Relaxed structures: InGaAl2Sb4

In InGaAl2Sb4, every Ga atom was replaced by B or Sc. Each began in the structure of InGaAl2Sb4, and the atoms and the lattice relaxed within its symmetry.

InScAl2Sb4 (Pmm2), held on the lattice of InGaAl2Sb4, relaxed in PBEsol (VASP):
{"group": "Pmm2", "cell": {"a": 4.415, "b": 8.845, "c": 6.217}, "sites": [["Al", "2g", 0, 0.254, 0.0008], ["In", "1d", 0.5, 0.5, 0.5055], ["Sb", "1a", 0, 0, 0.2253], ["Sb", "1b", 0, 0.5, 0.2399], ["Sb", "2h", 0.5, 0.2473, 0.7677], ["Sc", "1c", 0.5, 0, 0.4921]]}
